Relaxed structures from a DFT study of vanadium (V, which isn't a vacancy) on Zr's site in ZrO2 (Pca21)

They can include metastable forms and reference structures, such as a clean host or a free molecule. Learned potentials proposed many of the starting structures, and made any amorphous part.

A periodic cell (O64VZr31, charge -3, net moment 2 μB), relaxed in DD-RSH-CAM:
96
Lattice="10.5722 0 0 5.2861 -10.1442 0 5.2861 0 -10.1948" pbc="T T T"
Zr 16.003 -8.946 -10.184
Zr 13.367 -6.257 -10.189
Zr 18.709 -6.299 -10.184
Zr 10.722 -3.87 -10.186
Zr 16.043 -3.88 -10.176
Zr 13.38 -1.175 -10.185
V 10.905 -8.871 -10.002
O 14.661 -9.987 -8.928
O 19.915 -9.991 -8.935
O 12.029 -5.239 -8.892
O 17.327 -5.229 -8.886
O 9.392 -4.904 -8.911
O 14.684 -4.915 -8.912
O 6.754 -0.179 -8.855
O 12.005 -0.171 -8.921
O 16.59 -7.926 -8.401
O 8.65 -7.271 -8.361
O 13.958 -7.297 -8.419
O 6.012 -2.846 -8.4
O 11.304 -2.85 -8.418
O 8.654 -2.224 -8.411
O 13.951 -2.235 -8.398
O 11.323 -7.895 -8.19
Zr 18.364 -8.974 -7.673
Zr 10.397 -1.189 -7.654
Zr 5.115 -1.147 -7.676
Zr 13.037 -8.933 -7.617
Zr 15.709 -6.255 -7.638
Zr 10.403 -6.249 -7.602
Zr 7.759 -3.869 -7.622
Zr 13.054 -3.877 -7.63
O 9.129 -9.972 -6.371
O 14.416 -9.99 -6.383
O 14.393 -4.919 -6.363
O 11.779 -0.182 -6.38
O 6.466 -5.255 -6.336
O 11.752 -5.221 -6.334
O 9.098 -4.913 -6.347
O 6.468 -0.158 -6.338
O 7.218 -7.935 -5.873
O 15.137 -7.3 -5.877
O 7.198 -2.85 -5.856
O 12.486 -2.85 -5.86
O 4.552 -2.219 -5.856
O 9.843 -2.235 -5.894
O 12.529 -7.944 -5.775
O 9.857 -7.275 -5.797
Zr 16.042 -8.958 -5.111
Zr 10.744 -8.947 -5.071
Zr 8.085 -6.275 -5.061
Zr 13.393 -6.256 -5.063
Zr 5.452 -3.875 -5.073
Zr 10.738 -3.858 -5.057
Zr 8.097 -1.185 -5.098
Zr 13.39 -1.187 -5.088
O 14.691 -9.983 -3.861
O 9.398 -9.999 -3.828
O 6.782 -5.204 -3.803
O 12.037 -5.249 -3.79
O 9.411 -4.926 -3.811
O 14.692 -4.938 -3.809
O 6.753 -0.176 -3.794
O 12.037 -0.133 -3.847
O 8.663 -2.255 -3.375
O 6.014 -7.909 -3.349
O 11.284 -7.938 -3.286
O 8.656 -7.298 -3.291
O 13.938 -7.302 -3.303
O 6.005 -2.85 -3.307
O 11.294 -2.841 -3.305
O 3.358 -2.212 -3.307
Zr 7.72 -8.954 -2.499
Zr 13.05 -8.963 -2.524
Zr 5.107 -6.316 -2.461
Zr 10.414 -6.263 -2.527
Zr 7.771 -3.86 -2.537
Zr 13.044 -3.877 -2.521
Zr 5.112 -1.191 -2.528
Zr 10.411 -1.15 -2.507
O 8.974 -0.007 -1.394
O 9.114 -9.957 -1.268
O 6.463 -5.208 -1.253
O 3.828 -4.891 -1.257
O 9.106 -4.917 -1.272
O 1.236 -0.239 -1.297
O 6.407 -0.145 -1.253
O 11.773 -5.274 -1.234
O 7.224 -7.867 -0.801
O 4.523 -7.269 -0.768
O 7.183 -2.833 -0.774
O 9.836 -2.261 -0.768
O 4.54 -2.215 -0.761
O 12.488 -7.953 -0.74
O 9.86 -7.277 -0.748
O 1.918 -2.878 -0.744
Zr 2.761 -1.159 -0.003
